Relaxed structures: BeZn3SeTeS2

In BeZn3SeTeS2, every Be atom was replaced by Ca or Cd. Each began in the structure of BeZn3SeTeS2, and the atoms and the lattice relaxed within its symmetry.

BeZn3SeTeS2 (Pmm2), relaxed in LDA (GPAW):
{"group": "Pmm2", "cell": {"a": 3.835, "b": 7.655, "c": 5.388}, "sites": [["Be", "1d", 0.5, 0.5, 0.9904], ["S", "2h", 0.5, 0.2742, 0.7631], ["Se", "1b", 0, 0.5, 0.214], ["Te", "1a", 0, 0, 0.2636], ["Zn", "1c", 0.5, 0, 0.9598], ["Zn", "2g", 0, 0.2757, 0.523]]}

CaZn3SeTeS2 (Pmm2), relaxed in PBEsol (our DFT code):
{"group": "Pmm2", "cell": {"a": 4.053, "b": 8.342, "c": 5.816}, "sites": [["Ca", "1d", 0.5, 0.5, 0.9912], ["S", "2h", 0.5, 0.2298, 0.7316], ["Se", "1b", 0, 0.5, 0.3174], ["Te", "1a", 0, 0, 0.234], ["Zn", "1c", 0.5, 0, 0.9544], ["Zn", "2g", 0, 0.2428, 0.5199]]}

CaZn3SeTeS2 (Pmm2), relaxed in LDA (GPAW):
{"group": "Pmm2", "cell": {"a": 3.996, "b": 8.251, "c": 5.739}, "sites": [["Ca", "1d", 0.5, 0.5, 0.9895], ["S", "2h", 0.5, 0.2285, 0.7312], ["Se", "1b", 0, 0.5, 0.3187], ["Te", "1a", 0, 0, 0.2344], ["Zn", "1c", 0.5, 0, 0.9557], ["Zn", "2g", 0, 0.2423, 0.5197]]}

CaZn3SeTeS2 (Pmm2), relaxed in HSE06 (our DFT code):
{"group": "Pmm2", "cell": {"a": 4.112, "b": 8.418, "c": 5.898}, "sites": [["Ca", "1d", 0.5, 0.5, 0.9935], ["S", "2h", 0.5, 0.231, 0.7321], ["Se", "1b", 0, 0.5, 0.3157], ["Te", "1a", 0, 0, 0.2338], ["Zn", "1c", 0.5, 0, 0.9544], ["Zn", "2g", 0, 0.2432, 0.5193]]}

CdZn3SeTeS2 (Pmm2), relaxed in PBEsol (our DFT code):
{"group": "Pmm2", "cell": {"a": 4.025, "b": 8.096, "c": 5.734}, "sites": [["Cd", "1d", 0.5, 0.5, 0.9959], ["S", "2h", 0.5, 0.2434, 0.7388], ["Se", "1b", 0, 0.5, 0.2857], ["Te", "1a", 0, 0, 0.2402], ["Zn", "1c", 0.5, 0, 0.9575], ["Zn", "2g", 0, 0.2515, 0.5215]]}

CdZn3SeTeS2 (Pmm2), relaxed in LDA (GPAW):
{"group": "Pmm2", "cell": {"a": 3.97, "b": 7.988, "c": 5.657}, "sites": [["Cd", "1d", 0.5, 0.5, 0.9952], ["S", "2h", 0.5, 0.2431, 0.7387], ["Se", "1b", 0, 0.5, 0.2857], ["Te", "1a", 0, 0, 0.2403], ["Zn", "1c", 0.5, 0, 0.9584], ["Zn", "2g", 0, 0.2513, 0.5214]]}

CdZn3SeTeS2 (Pmm2), relaxed in HSE06 (our DFT code):
{"group": "Pmm2", "cell": {"a": 4.076, "b": 8.191, "c": 5.803}, "sites": [["Cd", "1d", 0.5, 0.5, 0.9969], ["S", "2h", 0.5, 0.244, 0.7394], ["Se", "1b", 0, 0.5, 0.284], ["Te", "1a", 0, 0, 0.2405], ["Zn", "1c", 0.5, 0, 0.9581], ["Zn", "2g", 0, 0.2521, 0.5208]]}
